Relaxed structures: MgInGaSnN4

In MgInGaSnN4, every In atom was replaced by Sc or Y. Each began in the structure of MgInGaSnN4, and the atoms and the lattice relaxed within its symmetry.

MgYGaSnN4 (Pm), held on the lattice of MgInGaSnN4, relaxed in PBEsol:
{"group": "Pm", "cell": {"a": 5.464, "b": 3.364, "c": 5.925, "beta": 90.17}, "sites": [["Ga", "1a", 0.4991, 0, 0.335], ["Mg", "1b", 0, 0.5, 0.4885], ["N", "1a", 0.3759, 0, 0.025], ["N", "1a", 0.8552, 0, 0.338], ["N", "1b", 0.3794, 0.5, 0.468], ["N", "1b", 0.9112, 0.5, 0.8332], ["Sn", "1a", 0.0006, 0, 0.0251], ["Y", "1b", 0.4953, 0.5, 0.8205]]}
